Relaxed structures: SrZn2Sb2

In SrZn2Sb2, every Sb atom was replaced by N or As. Each began in the structure of SrZn2Sb2, and the atoms and the lattice relaxed within its symmetry.

SrZn2As2 (P-3m1), held on the lattice of SrZn2Sb2, relaxed in PBEsol (VASP):
{"group": "P-3m1", "cell": {"a": 4.484, "c": 7.61}, "sites": [["As", "2d", "1/3", "2/3", 0.2796], ["Sr", "1a", 0, 0, 0], ["Zn", "2d", "1/3", "2/3", 0.6273]]}

SrZn2As2 (P-3m1), held on the lattice of SrZn2Sb2, relaxed in PBE (Quantum ESPRESSO):
{"group": "P-3m1", "cell": {"a": 4.55, "c": 7.731}, "sites": [["As", "2d", "1/3", "2/3", 0.2788], ["Sr", "1a", 0, 0, 0], ["Zn", "2d", "1/3", "2/3", 0.6275]]}
